Tetragonal Ca2LaInSi from first principles

This crystal was modelled from Mg2LaInSi (I4mm) by replacing Mg by Ca.

Structure relaxed by r2SCAN in the program VASP. Also run on that structure: the hybrid HSE06 (VASP). Relaxed separately: PBEsol (Quantum ESPRESSO) and the machine-learned potential PET-MAD-S 1.6.

Computing times, on virtual CPUs of a shared AMD EPYC server
Method | k-points | One run
r2SCAN (VASP) | 9×9×9 | not given
r2SCAN (GPAW) | 9×9×9 | 17 min on 8 CPUs
PBEsol (Quantum ESPRESSO) | 9×9×9 | not given
SCAN (VASP) | 9×9×9 | not given
HSE06 (VASP) | 8×8×8 | not given
M06-SX (VASP) | 8×8×8 | not given
PET-MAD-S 1.6 | n/a | under 1 s on 1 CPU
One run is the wall time to compute the 5-atom cell from scratch, at fixed geometry with those k-points, plus any analysis of its bands, orbitals and charges, which differs between methods. HSE06 (VASP) takes its exact exchange from every second k-point along each axis. M06-SX (VASP) takes its exact exchange from every second k-point along each axis.

HSE06 tends to make a metal's bands too wide and its moments too large, so a GGA is often nearer to measurement. The density of states is a broadened average over interpolated bands, and can be 20% or more from the value at the Fermi level itself.

The crystal is tetragonal (I4mm). Its primitive cell in POSCAR format:
Ca2LaInSi
1.0
-4.6708 0 0
0 4.6708 0
2.3354 -2.3354 -6.8058
Ca Si In La
2 1 1 1
Direct
0.7714 0.2714 0.5429
0.2714 0.7714 0.5429
0.4143 0.4143 0.8285
0.6059 0.6059 0.2118
0.9996 0.9996 0.9993

Property | Method and value
Formation energy (eV/atom) | r2SCAN gives −0.441, PBEsol gives −0.372, PET-MAD-S 1.6 gives −0.460
Volume per atom (Å³) | r2SCAN gives 29.70, PBEsol gives 28.37, PET-MAD-S 1.6 gives 28.80
Bulk modulus (GPa) | PET-MAD-S 1.6 gives 50
Density of states at E_F (states/eV per atom) | r2SCAN gives 0.95, HSE06 gives 0.72, PBEsol gives 1.02

It has no band gap in r2SCAN. It has none in HSE06 or M06-SX either.

At 0 K, PET-MAD-S 1.6 finds no imaginary vibration in a supercell of 40 atoms.